Relaxed structures from a DFT study of B on O's site in YOF (R-3m)

They can include metastable forms and reference structures, such as a clean host or a free molecule. Learned potentials proposed many of the starting structures, and made any amorphous part.

A periodic cell (BF22O21Y22, charge +4, atomic moments summing to 0.5 μB), relaxed in r2SCAN:
66
Lattice="7.5924 -6.5752 0 -7.5924 -2.1917 6.2998 -1.8981 -7.6711 -6.2998" pbc="T T T"
F 0.014 -8.812 -5.576
Y 3.544 -13.122 -4.82
Y 1.836 -9.885 -4.494
O -1.964 -7.481 -4.473
O 3.708 -11.073 -3.998
O 1.91 -14.223 -3.909
O -0.081 -10.976 -3.906
O 1.813 -7.669 -3.843
B -1.97 -6.934 -3.24
O -3.175 -6.759 -2.554
O -0.757 -6.711 -2.592
F -1.834 -9.564 -2.352
O 5.684 -9.963 -2.28
O -0.013 -13.205 -2.207
O 1.928 -9.952 -2.226
O -5.689 -9.923 -2.242
O 3.805 -6.657 -2.179
Y 0.1 -11.093 -1.678
Y 3.844 -10.994 -1.715
Y -5.756 -7.795 -1.718
Y 5.722 -7.748 -1.697
Y -0.033 -4.401 -1.735
Y -3.875 -11.055 -1.617
Y 2.034 -7.837 -1.596
Y -1.876 -7.802 -0.972
F 2.136 -12.254 -0.83
F 1.532 -5.77 -0.838
F 3.821 -8.893 -0.67
F -7.561 -8.823 -0.712
F -0.024 -2.268 -0.666
F -5.693 -12.106 -0.616
F -3.776 -8.792 -0.619
F 0.047 -8.747 -0.581
F -1.9 -5.616 -0.477
F -1.858 -13.998 0.515
F 0.071 -11.096 0.647
F 3.563 -4.485 0.608
F -5.615 -7.732 0.675
F 5.625 -7.742 0.699
F 0.001 -4.392 0.722
F -3.833 -10.998 0.78
F 1.992 -7.728 0.783
F -3.751 -4.41 0.766
F -1.9 -7.753 1.121
Y -7.435 -8.729 1.528
Y -0.004 -2.266 1.616
Y -1.899 -12.103 1.766
Y 3.828 -8.831 1.802
Y -5.653 -5.53 1.786
Y 1.82 -5.529 1.8
Y -3.816 -8.857 1.919
Y 0.075 -8.867 1.885
Y -1.895 -5.457 1.886
O -7.54 -6.666 2.327
O 0.004 -6.624 2.335
O -1.868 -9.963 2.354
O 1.938 -9.946 2.359
O -3.807 -6.628 2.367
O -1.794 -3.27 2.438
O 0.024 -8.847 4.08
O -5.723 -5.556 4.073
O -1.907 -5.501 4.122
Y -0.017 -6.657 4.571
Y -3.832 -6.615 4.578
Y -5.678 -3.382 4.614
F -1.913 -7.711 5.582

A periodic cell (BF44O43Y44, charge -3), relaxed in r2SCAN:
132
Lattice="-1.8981 -1.0959 12.5995 -11.3886 2.1917 -6.2998 3.7962 -10.9587 -6.2998" pbc="T T T"
B -7.592 -8.764 -10.347
O -7.585 -4.364 -8.581
O -5.557 -7.593 -8.47
Y -7.592 -8.768 -8.094
Y -3.801 -8.768 -8.047
Y -5.691 -5.486 -8.049
F -1.895 -9.882 -6.992
F -7.593 -6.544 -6.956
F -9.477 -3.277 -6.994
F -3.711 -6.525 -6.92
F -9.294 0.997 -5.771
F -3.787 -8.758 -5.607
F -0.073 -8.721 -5.647
F -9.515 -5.479 -5.613
F -5.684 -5.472 -5.608
F -1.862 -5.458 -5.58
F -7.577 -2.203 -5.638
F -7.594 -8.77 -5.525
Y -5.7 -9.867 -4.584
Y -1.896 -9.863 -4.568
Y -7.604 -6.585 -4.585
Y -3.792 -6.574 -4.568
Y -9.504 -3.279 -4.581
Y -5.705 -3.287 -4.586
Y -7.617 0.02 -4.565
Y 1.905 -9.87 -4.55
Y 0.006 -6.577 -4.55
O -5.687 -7.665 -4.017
O -1.908 -7.664 -3.994
O 1.874 -7.617 -3.993
O -7.604 -4.391 -4.039
O -3.796 -4.379 -4.018
O -9.45 -1.138 -4.029
O -5.686 -1.101 -4.029
O -5.689 -9.863 -2.307
O -1.917 -9.853 -2.293
O -7.6 -6.575 -2.31
O -3.809 -6.572 -2.292
O -0.023 -6.566 -2.275
O -9.498 -3.283 -2.323
O -5.725 -3.301 -2.339
O -1.905 -3.29 -2.296
O -7.574 -0.012 -2.296
O -3.8 -0.002 -2.303
O 1.76 -9.79 -2.167
O -11.392 -0.153 -2.18
Y -7.615 -4.382 -1.762
Y -9.496 -1.085 -1.762
Y -5.702 -1.105 -1.757
Y -9.496 -7.678 -1.724
Y -5.703 -7.672 -1.743
Y -1.905 -7.671 -1.729
Y 1.903 -7.68 -1.74
Y -3.815 -4.379 -1.747
Y 0.003 -4.383 -1.728
Y -1.892 -1.09 -1.724
F -9.493 -5.383 -0.751
F -3.895 -2.248 -0.761
F -3.795 -8.778 -0.702
F -7.566 -8.749 -0.727
F -5.713 -5.458 -0.72
F -1.93 -5.48 -0.7
F -7.587 -2.209 -0.704
F 0.002 -2.219 -0.726
F -9.46 1.078 -0.661
F -0.092 -8.727 -0.626
F -9.488 -7.455 0.538
F -2.091 -1.213 0.531
F -5.618 -7.621 0.635
F -0.015 -4.468 0.641
F -0.02 -10.956 0.693
F -1.94 -7.652 0.7
F -7.59 -4.374 0.658
F -3.81 -4.402 0.657
F -9.481 -1.111 0.683
F -5.715 -1.104 0.661
Y -7.601 -8.769 1.743
Y -3.802 -8.76 1.742
Y -0.011 -8.763 1.735
Y -9.489 -5.514 1.749
Y -5.693 -5.48 1.731
Y -1.907 -5.476 1.741
Y -11.377 -2.203 1.731
Y -7.583 -2.205 1.713
Y -3.775 -2.181 1.741
Y -0.006 -2.178 1.742
O -5.625 -9.868 2.293
O -1.901 -9.864 2.292
O 1.878 -9.857 2.279
O -3.799 -6.569 2.311
O -0.011 -6.584 2.296
O -7.562 -6.512 2.293
O -9.482 -3.285 2.281
O -5.692 -3.296 2.272
O -1.947 -3.34 2.292
O -11.384 -0.017 2.278
O -7.595 -0.007 2.275
O -3.868 -0.015 2.29
O -3.776 -8.753 4.021
O -0.008 -8.767 4.012
O -5.669 -5.47 4.014
O -1.895 -5.491 4.018
O -11.377 -2.197 4.009
O -7.561 -2.204 3.97
O -3.817 -2.207 4.016
Y -9.474 -3.289 4.548
Y -5.684 -3.293 4.549
Y -7.588 -0.01 4.547
Y -1.901 -9.862 4.572
Y -3.789 -6.571 4.575
Y 0.004 -6.567 4.566
Y -1.893 -3.28 4.554
Y -11.391 0.001 4.572
Y -3.793 -0.002 4.553
F -9.389 -1.146 5.542
F -0.027 -10.949 5.581
F -1.889 -7.654 5.619
F -7.575 -4.367 5.614
F -3.798 -4.391 5.637
F -5.711 -1.106 5.617
F -1.931 -1.117 5.644
F 0.006 -4.467 5.669
F -0.004 -6.596 7.002
F -5.688 -3.29 6.982
F -1.896 -3.305 6.999
F -7.572 0.005 6.968
Y -3.789 -4.38 8.039
Y -5.699 -1.095 8.029
Y -1.892 -1.094 8.018
O -1.889 -5.47 8.603
O -3.798 -2.192 8.576
O -1.896 -1.096 10.286

A periodic cell (BF44O43Y44, charge -1, atomic moments summing to 1.4 μB), relaxed in r2SCAN:
132
Lattice="-1.8981 -1.0959 12.5995 -11.3886 2.1917 -6.2998 3.7962 -10.9587 -6.2998" pbc="T T T"
B -7.595 -8.797 -10.386
O -5.623 -7.606 -8.552
O -7.591 -4.383 -8.597
Y -7.596 -8.773 -8.039
Y -3.797 -8.762 -8.039
Y -5.685 -5.466 -8.037
F -1.913 -9.873 -6.998
F -7.597 -6.575 -6.984
F -3.759 -6.55 -6.961
F -9.486 -3.283 -6.995
F -9.343 1.02 -5.737
F -7.598 -8.77 -5.582
F -3.808 -8.761 -5.62
F -0.078 -8.73 -5.643
F -9.499 -5.487 -5.618
F -5.698 -5.474 -5.62
F -1.892 -5.46 -5.605
F -7.589 -2.202 -5.629
Y -5.708 -9.863 -4.575
Y -1.934 -9.855 -4.572
Y 1.77 -9.816 -4.556
Y -7.6 -6.585 -4.576
Y -3.802 -6.567 -4.572
Y -0.018 -6.555 -4.566
Y -9.491 -3.307 -4.573
Y -5.704 -3.285 -4.581
Y -7.607 0.004 -4.577
O -5.696 -7.666 -4.016
O -1.917 -7.66 -4.005
O 1.867 -7.627 -4.009
O -7.6 -4.396 -4.025
O -3.802 -4.376 -4.018
O -9.473 -1.141 -4.023
O -5.695 -1.096 -4.023
O -5.696 -9.861 -2.301
O -1.913 -9.853 -2.298
O -7.599 -6.577 -2.3
O -3.81 -6.569 -2.299
O -0.022 -6.561 -2.29
O -9.495 -3.293 -2.304
O -5.719 -3.294 -2.324
O -1.908 -3.284 -2.297
O -11.392 -0.078 -2.255
O -7.598 0.003 -2.306
O -3.806 0.001 -2.3
O 1.819 -9.798 -2.25
Y -5.709 -1.1 -1.751
Y -9.495 -7.674 -1.715
Y -5.697 -7.669 -1.746
Y -1.911 -7.664 -1.736
Y 1.887 -7.658 -1.734
Y -7.603 -4.383 -1.746
Y -3.813 -4.378 -1.745
Y -0.008 -4.378 -1.74
Y -9.495 -1.095 -1.75
Y -1.911 -1.095 -1.731
F -7.572 -8.751 -0.686
F -3.793 -8.772 -0.7
F -0.046 -8.742 -0.662
F -5.706 -5.463 -0.705
F -1.922 -5.478 -0.695
F -9.493 -5.445 -0.708
F -7.595 -2.193 -0.701
F -3.875 -2.227 -0.739
F 0 -2.212 -0.691
F -9.494 1.103 -0.689
F -9.493 -7.579 0.641
F -5.626 -7.632 0.649
F -2.041 -1.186 0.566
F -0.004 -10.957 0.682
F -1.913 -7.665 0.689
F -7.591 -4.371 0.67
F -3.802 -4.388 0.671
F -0.01 -4.444 0.659
F -9.491 -1.093 0.676
F -5.712 -1.092 0.672
Y -3.774 -8.761 1.73
Y 0.001 -8.771 1.735
Y -7.472 -8.722 1.737
Y -9.492 -5.488 1.729
Y -5.681 -5.459 1.728
Y -1.908 -5.496 1.736
Y -0.007 -2.289 1.72
Y -11.387 -2.19 1.726
Y -7.591 -2.193 1.717
Y -3.788 -2.185 1.726
O -5.639 -9.858 2.29
O -1.894 -9.864 2.289
O 1.89 -9.864 2.294
O -3.795 -6.573 2.3
O -0.005 -6.589 2.295
O -7.565 -6.529 2.284
O -9.489 -3.284 2.281
O -5.691 -3.283 2.277
O -1.926 -3.333 2.288
O -11.393 -0.004 2.281
O -7.608 0.001 2.282
O -3.859 0.004 2.288
O -3.785 -8.757 4.01
O -0.003 -8.771 4.014
O -5.678 -5.464 4.007
O -1.897 -5.486 4.012
O -11.387 -2.195 4.003
O -7.574 -2.199 3.978
O -3.8 -2.184 4.003
Y -1.904 -9.862 4.563
Y -3.792 -6.568 4.571
Y -0.002 -6.574 4.568
Y -9.482 -3.287 4.55
Y -5.686 -3.28 4.555
Y -1.899 -3.284 4.559
Y -11.386 -0.004 4.566
Y -7.593 -0.006 4.556
Y -3.804 0.01 4.566
F -0.028 -10.95 5.62
F -1.896 -7.66 5.615
F -7.587 -4.371 5.606
F -3.796 -4.377 5.619
F 0 -4.412 5.631
F -9.421 -1.135 5.56
F -5.701 -1.095 5.61
F -1.901 -1.089 5.613
F -0.006 -6.574 6.988
F -5.696 -3.283 6.979
F -1.902 -3.282 6.984
F -7.585 0.004 6.974
Y -3.801 -4.372 8.03
Y -5.7 -1.096 8.026
Y -1.901 -1.094 8.032
O -1.902 -5.465 8.59
O -3.801 -2.186 8.581
O -1.903 -1.098 10.312

A periodic cell (BF44O43Y44, charge +1, atomic moments summing to 1.4 μB), relaxed in r2SCAN:
132
Lattice="-1.8981 -1.0959 12.5995 -11.3886 2.1917 -6.2998 3.7962 -10.9587 -6.2998" pbc="T T T"
B -8.06 -8.556 -9.899
O -7.567 -4.416 -8.602
O -5.634 -7.709 -8.515
Y -3.727 -8.78 -8.028
Y -5.663 -5.498 -8.02
Y -7.362 -8.9 -7.69
F -1.899 -9.881 -7.005
F -3.751 -6.573 -6.972
F -9.463 -3.332 -7.011
F -7.64 -6.648 -6.938
F -0.134 -8.683 -5.716
F -3.77 -8.758 -5.577
F -9.501 -5.476 -5.62
F -5.7 -5.511 -5.622
F -1.883 -5.466 -5.616
F -7.592 -2.207 -5.619
F -7.544 -8.812 -5.457
F -9.598 1.156 -5.513
Y 1.675 -9.721 -4.883
Y -3.791 -6.575 -4.556
Y -0.028 -6.515 -4.566
Y -9.483 -3.293 -4.571
Y -5.692 -3.292 -4.565
Y -5.667 -9.891 -4.467
Y -1.946 -9.852 -4.549
Y -7.577 -6.562 -4.533
Y -7.602 -0.006 -4.55
O -5.672 -7.676 -3.976
O -1.89 -7.662 -3.99
O 1.835 -7.663 -4.037
O -7.584 -4.39 -4.009
O -3.793 -4.385 -4.015
O -9.492 -1.105 -3.997
O -5.7 -1.102 -4.02
O 2.445 -10.016 -2.698
O -1.899 -9.873 -2.258
O -7.576 -6.576 -2.276
O -3.773 -6.577 -2.278
O 0.023 -6.568 -2.279
O -9.469 -3.309 -2.297
O -5.687 -3.299 -2.298
O -1.894 -3.295 -2.296
O -7.58 -0.012 -2.291
O -3.801 0 -2.315
O -5.687 -9.874 -2.236
O -11.312 -0.055 -2.178
Y -9.47 -7.66 -1.753
Y 1.962 -7.651 -1.788
Y -1.907 -1.121 -1.758
Y -5.678 -7.668 -1.71
Y -1.882 -7.663 -1.744
Y -7.574 -4.389 -1.729
Y -3.789 -4.387 -1.734
Y 0.008 -4.378 -1.718
Y -9.44 -1.157 -1.714
Y -5.684 -1.107 -1.742
F 0.271 -8.921 -0.888
F -7.586 -8.767 -0.663
F -3.787 -8.756 -0.673
F -9.488 -5.468 -0.691
F -5.675 -5.476 -0.676
F -1.887 -5.481 -0.674
F -7.565 -2.211 -0.659
F -3.821 -2.205 -0.705
F -0.006 -2.193 -0.659
F -9.36 1.029 -0.567
F -1.776 -7.729 0.604
F -9.524 -7.649 0.623
F -1.978 -1.057 0.582
F -0.01 -10.954 0.681
F -5.687 -7.66 0.697
F -7.584 -4.405 0.703
F -3.776 -4.361 0.698
F 0.025 -4.388 0.682
F -9.48 -1.128 0.729
F -5.678 -1.079 0.711
Y -3.789 -8.766 1.704
Y 0.031 -8.767 1.729
Y -9.48 -5.489 1.718
Y -5.671 -5.48 1.73
Y -1.871 -5.469 1.724
Y -3.778 -2.178 1.722
Y -7.578 -8.746 1.776
Y -11.37 -2.198 1.752
Y -7.583 -2.208 1.756
Y -0.013 -2.195 1.795
O -5.677 -9.86 2.288
O -1.895 -9.858 2.257
O 1.915 -9.868 2.285
O -7.581 -6.593 2.306
O -3.751 -6.581 2.258
O 0.005 -6.57 2.289
O -9.479 -3.313 2.311
O -5.677 -3.286 2.3
O -1.877 -3.272 2.294
O -11.385 -0.022 2.34
O -7.582 -0.019 2.333
O -3.804 0.076 2.307
O -3.783 -8.751 3.982
O 0.01 -8.755 3.975
O -5.674 -5.496 4
O -1.885 -5.455 4.002
O -11.379 -2.205 4.035
O -7.589 -2.203 4.04
O -3.776 -2.199 3.997
Y -1.911 -9.842 4.483
Y -3.768 -6.569 4.552
Y 0.009 -6.572 4.563
Y -9.483 -3.301 4.578
Y -5.686 -3.312 4.564
Y -1.87 -3.296 4.578
Y -3.83 -0.068 4.551
Y -11.404 -0.009 4.604
Y -7.591 -0.013 4.606
F -0.044 -10.915 5.496
F -1.88 -7.638 5.581
F -7.579 -4.415 5.611
F -3.782 -4.378 5.611
F 0.016 -4.429 5.643
F -5.653 -1.108 5.589
F -1.873 -0.96 5.606
F -9.532 -1.088 5.66
F 0.003 -6.586 7.005
F -5.696 -3.287 6.973
F -1.879 -3.238 6.96
F -7.578 -0.016 6.975
Y -3.799 -4.383 8.026
Y -5.699 -1.104 8.026
Y -1.902 -1.11 8.074
O -1.897 -5.449 8.596
O -3.798 -2.199 8.575
O -1.906 -1.099 10.323

A periodic cell (BF44O43Y44, charge +3), relaxed in r2SCAN:
132
Lattice="-1.8981 -1.0959 12.5995 -11.3886 2.1917 -6.2998 3.7962 -10.9587 -6.2998" pbc="T T T"
B -7.606 -7.899 -9.673
O -6.402 -7.835 -8.959
O -7.599 -4.376 -8.636
Y -5.732 -5.404 -8.057
Y -3.656 -8.857 -8.026
Y -7.589 -9.016 -7.465
F -4.119 -6.786 -7.235
F -1.902 -9.885 -7.016
F -9.475 -3.302 -7.014
F -7.576 -6.668 -6.896
F -0.06 -8.743 -5.688
F -2.021 -5.566 -5.726
F -3.731 -8.764 -5.598
F -9.491 -5.463 -5.646
F -5.67 -5.467 -5.636
F -7.593 -2.18 -5.624
F -9.632 1.18 -5.524
F -7.586 -8.825 -5.347
Y 1.783 -9.767 -4.817
Y -3.801 -6.578 -4.567
Y -0.025 -6.561 -4.599
Y -9.474 -3.301 -4.582
Y -5.686 -3.281 -4.568
Y -7.603 -0.008 -4.562
Y -5.648 -9.893 -4.468
Y -1.91 -9.853 -4.541
Y -7.572 -6.53 -4.529
O -5.67 -7.67 -4.012
O -1.88 -7.67 -4.003
O 1.858 -7.693 -4.029
O -7.578 -4.368 -4.005
O -3.793 -4.387 -4.015
O -9.507 -1.096 -4.019
O -5.714 -1.09 -4.008
O 2.583 -10.022 -2.635
O -5.688 -9.873 -2.266
O -1.92 -9.878 -2.263
O -7.573 -6.552 -2.288
O -3.772 -6.573 -2.314
O 0.02 -6.57 -2.292
O -9.472 -3.263 -2.314
O -5.668 -3.277 -2.287
O -1.902 -3.291 -2.303
O -7.593 -0.028 -2.299
O -3.803 -0.002 -2.299
O -11.387 0.086 -2.291
Y -1.891 -7.662 -1.759
Y -9.481 -7.632 -1.793
Y -5.662 -7.649 -1.766
Y 1.927 -7.586 -1.761
Y -0.021 -4.383 -1.764
Y -7.574 -4.364 -1.726
Y -3.785 -4.386 -1.74
Y -9.465 -1.139 -1.744
Y -5.674 -1.118 -1.731
Y -1.916 -1.12 -1.743
F 0.285 -8.944 -0.914
F -7.57 -8.772 -0.769
F -3.785 -8.755 -0.684
F -5.671 -5.465 -0.695
F -1.898 -5.485 -0.688
F -9.49 -5.403 -0.739
F -7.581 -2.184 -0.665
F -0.006 -2.206 -0.678
F -3.741 -2.158 -0.641
F -9.392 1.206 -0.645
F -9.478 -7.552 0.512
F -1.784 -7.728 0.601
F -5.658 -7.64 0.623
F -0.053 -10.957 0.699
F -7.582 -4.399 0.696
F -3.785 -4.357 0.697
F 0.011 -4.374 0.673
F -5.651 -1.068 0.717
F -9.503 -1.041 0.656
F -1.779 -1.016 0.773
Y -7.488 -8.67 1.478
Y -3.781 -8.766 1.708
Y 0.019 -8.766 1.717
Y -9.49 -5.459 1.681
Y -5.667 -5.452 1.718
Y -1.884 -5.498 1.7
Y 0 -2.291 1.703
Y -11.403 -2.196 1.716
Y -7.59 -2.191 1.74
Y -3.792 -2.185 1.743
O -3.772 -6.593 2.246
O -1.912 -9.852 2.266
O 1.899 -9.851 2.263
O -5.741 -9.797 2.333
O -7.556 -6.596 2.285
O 0.009 -6.567 2.275
O -9.492 -3.276 2.269
O -5.688 -3.278 2.297
O -1.882 -3.295 2.284
O -11.398 -0.029 2.32
O -7.574 -0.013 2.318
O -3.741 0.074 2.357
O -3.778 -8.77 4.004
O 0.006 -8.754 3.968
O -5.695 -5.494 4.011
O -1.91 -5.481 3.98
O -11.415 -2.213 3.988
O -7.612 -2.192 4.03
O -3.804 -2.213 4.009
Y -1.881 -9.848 4.508
Y -3.779 -6.579 4.524
Y 0.01 -6.569 4.541
Y -9.51 -3.259 4.552
Y -5.718 -3.313 4.568
Y -1.923 -3.336 4.55
Y -3.932 -0.087 4.594
Y -11.415 -0.025 4.55
Y -7.615 -0.008 4.598
F -0.024 -10.947 5.541
F -1.881 -7.648 5.592
F -7.622 -4.412 5.574
F -3.785 -4.397 5.604
F -0.007 -4.361 5.572
F -5.713 -1.108 5.612
F -9.578 -1.073 5.65
F -1.985 -1.003 5.654
F 0.006 -6.574 6.977
F -5.717 -3.292 6.962
F -1.898 -3.237 6.953
F -7.64 0.005 6.998
Y -3.826 -4.385 8.011
Y -5.72 -1.1 8.046
Y -1.957 -1.123 8.12
O -1.943 -5.49 8.535
O -3.83 -2.212 8.601
O -1.924 -1.096 10.326

A periodic cell (BF44O43Y44, charge -2, atomic moments summing to 0.7 μB), relaxed in r2SCAN:
132
Lattice="-1.8981 -1.0959 12.5995 -11.3886 2.1917 -6.2998 3.7962 -10.9587 -6.2998" pbc="T T T"
B -7.592 -8.764 -10.341
O -7.586 -4.372 -8.59
O -5.56 -7.594 -8.514
Y -7.593 -8.761 -8.11
Y -3.793 -8.769 -8.045
Y -5.686 -5.476 -8.042
F -1.899 -9.879 -6.995
F -7.595 -6.562 -6.986
F -9.48 -3.282 -6.997
F -3.73 -6.538 -6.939
F -9.343 1.011 -5.752
F -7.594 -8.769 -5.572
F -3.797 -8.762 -5.616
F -0.069 -8.726 -5.643
F -9.502 -5.485 -5.618
F -5.692 -5.475 -5.619
F -1.876 -5.46 -5.595
F -7.582 -2.203 -5.636
Y -5.706 -9.863 -4.589
Y -1.913 -9.859 -4.572
Y -7.597 -6.59 -4.589
Y -3.797 -6.571 -4.574
Y -0.008 -6.567 -4.56
Y -9.494 -3.297 -4.581
Y -5.701 -3.286 -4.587
Y -7.61 0.012 -4.575
Y 1.836 -9.827 -4.529
O -5.689 -7.668 -4.019
O -1.914 -7.662 -4.003
O 1.872 -7.615 -4.001
O -7.598 -4.396 -4.035
O -3.798 -4.38 -4.02
O -9.456 -1.143 -4.024
O -5.689 -1.1 -4.028
O -5.692 -9.864 -2.31
O -1.919 -9.854 -2.297
O -7.597 -6.578 -2.312
O -3.811 -6.572 -2.298
O -0.023 -6.561 -2.284
O -9.492 -3.292 -2.315
O -5.719 -3.297 -2.332
O -1.906 -3.289 -2.3
O -7.582 -0.009 -2.303
O -3.801 -0.002 -2.304
O 1.76 -9.789 -2.212
O -11.39 -0.141 -2.227
Y -7.605 -4.385 -1.756
Y -9.494 -1.094 -1.752
Y -5.702 -1.103 -1.755
Y -9.493 -7.675 -1.729
Y -5.703 -7.675 -1.744
Y -1.908 -7.668 -1.735
Y 1.895 -7.67 -1.738
Y -3.813 -4.379 -1.748
Y -0.002 -4.379 -1.733
Y -1.903 -1.096 -1.731
F -7.571 -8.757 -0.701
F -3.797 -8.775 -0.702
F -5.708 -5.464 -0.714
F -1.928 -5.48 -0.698
F -9.49 -5.415 -0.732
F -7.589 -2.202 -0.704
F -3.875 -2.234 -0.744
F 0.001 -2.213 -0.703
F -9.477 1.088 -0.687
F -0.072 -8.732 -0.642
F -5.627 -7.626 0.644
F -9.487 -7.522 0.564
F -0.01 -4.462 0.647
F -2.041 -1.191 0.551
F -0.011 -10.959 0.683
F -1.927 -7.66 0.693
F -7.588 -4.374 0.661
F -3.806 -4.393 0.663
F -9.484 -1.102 0.678
F -5.713 -1.099 0.664
Y -3.79 -8.762 1.732
Y -0.005 -8.77 1.731
Y -9.488 -5.502 1.735
Y -5.683 -5.468 1.728
Y -1.905 -5.489 1.735
Y -11.38 -2.199 1.726
Y -7.587 -2.2 1.715
Y -3.781 -2.18 1.731
Y -7.534 -8.728 1.763
Y -0.005 -2.259 1.757
O -5.631 -9.866 2.287
O -1.898 -9.865 2.288
O 1.887 -9.861 2.278
O -3.794 -6.571 2.302
O -0.006 -6.59 2.292
O -7.562 -6.514 2.29
O -9.484 -3.286 2.279
O -5.692 -3.289 2.274
O -1.94 -3.339 2.29
O -11.388 -0.011 2.275
O -7.602 -0.003 2.275
O -3.864 -0.007 2.288
O -3.774 -8.759 4.013
O -0.004 -8.77 4.009
O -5.672 -5.466 4.01
O -1.896 -5.493 4.013
O -11.381 -2.198 4.002
O -7.569 -2.202 3.974
O -3.808 -2.199 4.008
Y -9.476 -3.289 4.547
Y -7.593 -0.009 4.548
Y -1.896 -9.867 4.569
Y -3.792 -6.573 4.571
Y 0.004 -6.571 4.565
Y -5.685 -3.287 4.551
Y -1.895 -3.285 4.56
Y -11.385 -0.004 4.565
Y -3.803 0 4.56
F -0.02 -10.954 5.607
F -1.891 -7.66 5.616
F -7.58 -4.371 5.608
F -3.795 -4.386 5.626
F -9.413 -1.135 5.555
F -5.707 -1.102 5.611
F -1.913 -1.105 5.617
F 0.005 -4.443 5.651
F -0.004 -6.587 6.992
F -5.69 -3.288 6.978
F -1.898 -3.295 6.99
F -7.579 0.003 6.968
Y -3.795 -4.376 8.031
Y -5.698 -1.097 8.025
Y -1.893 -1.094 8.015
O -1.896 -5.47 8.595
O -3.796 -2.19 8.575
O -1.898 -1.099 10.296

A periodic cell (BF44O43Y44, atomic moments summing to 0.7 μB), relaxed in r2SCAN:
132
Lattice="-1.8981 -1.0959 12.5995 -11.3886 2.1917 -6.2998 3.7962 -10.9587 -6.2998" pbc="T T T"
B -7.951 -8.602 -9.995
O -7.56 -4.404 -8.606
O -5.586 -7.657 -8.475
Y -3.724 -8.774 -8.027
Y -5.652 -5.493 -8.029
Y -7.356 -8.891 -7.768
F -1.899 -9.888 -7.006
F -9.445 -3.33 -7.015
F -7.629 -6.624 -6.926
F -3.711 -6.549 -6.949
F -0.139 -8.687 -5.721
F -3.761 -8.752 -5.577
F -9.513 -5.476 -5.625
F -5.686 -5.503 -5.622
F -1.862 -5.461 -5.604
F -7.586 -2.203 -5.626
F -9.521 1.125 -5.571
F -7.549 -8.811 -5.454
Y 1.728 -9.758 -4.857
Y -7.578 -6.567 -4.55
Y -3.787 -6.575 -4.56
Y -0.013 -6.528 -4.563
Y -9.489 -3.28 -4.581
Y -5.694 -3.291 -4.577
Y -5.675 -9.883 -4.488
Y -1.928 -9.849 -4.547
Y -7.605 -0.001 -4.548
O -5.669 -7.672 -3.982
O -1.887 -7.661 -3.989
O 1.842 -7.645 -4.035
O -7.589 -4.392 -4.024
O -3.79 -4.381 -4.021
O -9.477 -1.101 -3.997
O -5.693 -1.104 -4.022
O 2.56 -9.967 -2.754
O -1.906 -9.864 -2.254
O -7.577 -6.571 -2.285
O -3.781 -6.574 -2.281
O 0.025 -6.569 -2.272
O -9.469 -3.296 -2.308
O -5.709 -3.301 -2.325
O -1.894 -3.292 -2.298
O -7.576 -0.012 -2.293
O -3.801 -0.001 -2.317
O -5.69 -9.868 -2.248
O -11.335 -0.106 -2.128
Y 1.985 -7.681 -1.811
Y -1.903 -1.115 -1.758
Y -9.468 -7.659 -1.749
Y -5.684 -7.667 -1.711
Y -1.884 -7.654 -1.747
Y -7.585 -4.385 -1.745
Y -3.801 -4.379 -1.745
Y 0.011 -4.38 -1.714
Y -9.445 -1.148 -1.717
Y -5.687 -1.105 -1.748
F 0.286 -8.937 -0.898
F -7.597 -8.759 -0.667
F -3.786 -8.754 -0.676
F -5.681 -5.466 -0.687
F -1.91 -5.471 -0.69
F -9.488 -5.433 -0.719
F -7.56 -2.21 -0.661
F -3.869 -2.237 -0.741
F -0.018 -2.175 -0.66
F -9.347 1.035 -0.584
F -2.101 -1.076 0.53
F -1.767 -7.722 0.595
F -9.528 -7.561 0.6
F -0.022 -10.951 0.686
F -5.67 -7.654 0.683
F -7.587 -4.402 0.694
F -3.78 -4.361 0.693
F 0.027 -4.406 0.661
F -9.478 -1.122 0.723
F -5.67 -1.075 0.714
Y -3.794 -8.763 1.706
Y 0.033 -8.757 1.726
Y -9.476 -5.488 1.715
Y -5.678 -5.492 1.722
Y -1.867 -5.446 1.717
Y -3.775 -2.178 1.724
Y -7.615 -8.786 1.795
Y -11.368 -2.195 1.75
Y -7.58 -2.203 1.751
Y 0.002 -2.115 1.815
O -5.667 -9.865 2.292
O -1.895 -9.852 2.259
O 1.912 -9.861 2.282
O -7.581 -6.593 2.298
O -3.746 -6.577 2.254
O 0.002 -6.562 2.288
O -9.477 -3.3 2.308
O -5.685 -3.293 2.289
O -1.875 -3.259 2.287
O -11.384 -0.024 2.333
O -7.583 -0.011 2.325
O -3.804 0.073 2.336
O 0.014 -8.754 3.97
O -3.776 -8.75 3.985
O -5.662 -5.495 3.99
O -1.881 -5.449 3.99
O -11.378 -2.203 4.042
O -7.582 -2.199 4.029
O -3.789 -2.209 4.001
Y -1.903 -9.844 4.495
Y -3.759 -6.569 4.549
Y 0.012 -6.567 4.558
Y -9.48 -3.295 4.575
Y -5.687 -3.316 4.556
Y -1.869 -3.294 4.573
Y -3.846 -0.077 4.555
Y -11.405 -0.007 4.605
Y -7.596 -0.008 4.597
F -0.024 -10.913 5.488
F -1.87 -7.631 5.577
F -7.574 -4.407 5.605
F -3.785 -4.385 5.616
F -9.502 -1.095 5.638
F -5.661 -1.109 5.589
F -1.89 -0.931 5.589
F 0.016 -4.466 5.667
F 0.009 -6.594 7.01
F -5.693 -3.285 6.969
F -1.879 -3.228 6.952
F -7.571 -0.01 6.969
Y -3.794 -4.383 8.026
Y -5.697 -1.1 8.027
Y -1.897 -1.101 8.059
O -1.889 -5.449 8.594
O -3.796 -2.198 8.569
O -1.9 -1.096 10.306
